Computed properties of GeZr2O6 (C222)

GeZr2O6 was derived from GeSi2O6 (C222; itself made from SiO2 by substitution) by replacing Si by Zr.

Quantum ESPRESSO relaxed the cell in PBE, with GBRV 1.5 ultrasoft PBE pseudopotentials, cutoffs of 45 Ry for the orbitals and 360 Ry for the density, and Gaussian smearing of 0.02 eV. That geometry also served for the hybrid HSEsol (VASP) and r2SCAN (VASP). A copy was also relaxed with the machine-learned potential MACE-MPA-0+D3(BJ).

Computing times, on virtual CPUs of a shared server
Method | k-points | One run
PBE (Quantum ESPRESSO) | 5×5×4 | 2.9 min on 2 CPUs
r2SCAN (VASP) | 5×5×4 | not given
HSEsol (VASP) | 3×3×2 | not given
MACE-MPA-0+D3(BJ) | n/a | under 1 s on 1 CPU
One run is the wall time to compute the 9-atom cell from scratch, at fixed geometry with those k-points, plus any analysis of its bands, orbitals and charges, which differs between methods.

The crystal is orthorhombic, C222 (No. 21), with a = 6.099 Å, b = 10.176 Å, c = 6.575 Å. Its sites are O 8l (0.333, 0.0997, 0.655), 4g (0, 0.2067, 0); Zr 4k (1/4, 3/4, 0.175); Ge 2c (0, 1/2, 1/2). Zr has 4 O at 1.96 Å; Ge has 4 O at 1.76 Å.

Property | Method and value
Band gap (eV) | PBE gives 4.52, HSEsol gives 6.08, r2SCAN gives 5.02
Formation energy (eV/atom) | PBE gives −2.672, MACE-MPA-0+D3(BJ) gives −2.698
Volume per atom (Å³) | PBE gives 22.67, MACE-MPA-0+D3(BJ) gives 22.80
Harmonic-mean electron mass (m_e) | PBE gives 0.702

In PBE the gap is indirect; the valence edge is mainly O p.

At 0 K, MACE-MPA-0+D3(BJ) finds it unstable, with imaginary vibration at the zone centre (down to 60i cm⁻¹).